Relaxed structures: LiOH

A uniaxial stress strained LiOH along [110]. Positive strain is tensile. Indices refer to the conventional cell of the ordered crystal (P4/nmm). The atoms and the rest of the lattice relaxed, so that the only stress is the imposed one.

LiOH (P4/nmm), relaxed in PBEsol+D3(BJ)-ATM (our DFT code):
{"group": "P4/nmm", "origin": 2, "cell": {"a": 3.483, "c": 4.046}, "sites": [["H", "2c", 0.25, 0.25, 0.0529], ["Li", "2b", 0.25, 0.75, 0.5], ["O", "2c", 0.25, 0.25, 0.2927]]}

LiOH (P4/nmm), -0.8% uniaxial strain along [110], relaxed in PBE+D3(BJ) (VASP) (doubtful):
{"group": "Cmme", "cell": {"a": 4.919, "b": 4.958, "c": 4.081}, "sites": [["H", "4g", 0, 0.25, 0.9456], ["Li", "4b", 0.25, 0, 0.5], ["O", "4g", 0, 0.25, 0.708]]}

LiOH (P4/nmm), -0.8% uniaxial strain along [110], relaxed in PBEsol+D3(BJ)-ATM (our DFT code):
{"group": "Cmme", "cell": {"a": 4.886, "b": 4.925, "c": 4.064}, "sites": [["H", "4g", 0, 0.25, 0.9468], ["Li", "4b", 0.25, 0, 0.5], ["O", "4g", 0, 0.25, 0.708]]}

LiOH (P4/nmm), -0.8% uniaxial strain along [110], relaxed in r2SCAN+D3(BJ) (our DFT code):
{"group": "Cmme", "cell": {"a": 4.89, "b": 4.929, "c": 4.133}, "sites": [["H", "4g", 0, 0.25, 0.9378], ["Li", "4b", 0.25, 0, 0.5], ["O", "4g", 0, 0.25, 0.7057]]}

LiOH (P4/nmm), -1.6% uniaxial strain along [110], relaxed in PBE+D3(BJ) (VASP) (doubtful):
{"group": "Cmme", "cell": {"a": 4.879, "b": 4.959, "c": 4.099}, "sites": [["H", "4g", 0, 0.25, 0.9452], ["Li", "4b", 0.25, 0, 0.5], ["O", "4g", 0, 0.25, 0.7087]]}

LiOH (P4/nmm), -1.6% uniaxial strain along [110], relaxed in PBEsol+D3(BJ)-ATM (our DFT code):
{"group": "Cmme", "cell": {"a": 4.847, "b": 4.925, "c": 4.08}, "sites": [["H", "4g", 0, 0.25, 0.9465], ["Li", "4b", 0.25, 0, 0.5], ["O", "4g", 0, 0.25, 0.7087]]}

LiOH (P4/nmm), -1.6% uniaxial strain along [110], relaxed in r2SCAN+D3(BJ) (our DFT code):
{"group": "Cmme", "cell": {"a": 4.851, "b": 4.929, "c": 4.149}, "sites": [["H", "4g", 0, 0.25, 0.9375], ["Li", "4b", 0.25, 0, 0.5], ["O", "4g", 0, 0.25, 0.7063]]}

LiOH (P4/nmm), -2.4% uniaxial strain along [110], relaxed in PBE+D3(BJ) (VASP) (doubtful):
{"group": "Cmme", "cell": {"a": 4.84, "b": 4.96, "c": 4.115}, "sites": [["H", "4g", 0, 0.25, 0.9449], ["Li", "4b", 0.25, 0, 0.5], ["O", "4g", 0, 0.25, 0.7094]]}

LiOH (P4/nmm), -2.4% uniaxial strain along [110], relaxed in PBEsol+D3(BJ)-ATM (our DFT code):
{"group": "Cmme", "cell": {"a": 4.807, "b": 4.926, "c": 4.096}, "sites": [["H", "4g", 0, 0.25, 0.9463], ["Li", "4b", 0.25, 0, 0.5], ["O", "4g", 0, 0.25, 0.7094]]}

LiOH (P4/nmm), -2.4% uniaxial strain along [110], relaxed in r2SCAN+D3(BJ) (our DFT code):
{"group": "Cmme", "cell": {"a": 4.811, "b": 4.93, "c": 4.165}, "sites": [["H", "4g", 0, 0.25, 0.9372], ["Li", "4b", 0.25, 0, 0.5], ["O", "4g", 0, 0.25, 0.707]]}

LiOH (P4/nmm), -2.4% uniaxial strain along [110], other dimensions held, relaxed in PBE+D3(BJ) (VASP) (doubtful):
{"group": "Cmme", "cell": {"a": 4.84, "b": 4.959, "c": 4.064}, "sites": [["H", "4g", 0, 0.25, 0.9494], ["Li", "4b", 0.25, 0, 0.5], ["O", "4g", 0, 0.25, 0.7109]]}

LiOH (P4/nmm), -2.4% uniaxial strain along [110], other dimensions held, relaxed in PBEsol+D3(BJ)-ATM (our DFT code):
{"group": "Cmme", "cell": {"a": 4.807, "b": 4.926, "c": 4.046}, "sites": [["H", "4g", 0, 0.25, 0.9507], ["Li", "4b", 0.25, 0, 0.5], ["O", "4g", 0, 0.25, 0.711]]}

LiOH (P4/nmm), -2.4% uniaxial strain along [110], other dimensions held, relaxed in r2SCAN+D3(BJ) (our DFT code):
{"group": "Cmme", "cell": {"a": 4.811, "b": 4.93, "c": 4.115}, "sites": [["H", "4g", 0, 0.25, 0.9416], ["Li", "4b", 0.25, 0, 0.5], ["O", "4g", 0, 0.25, 0.7085]]}
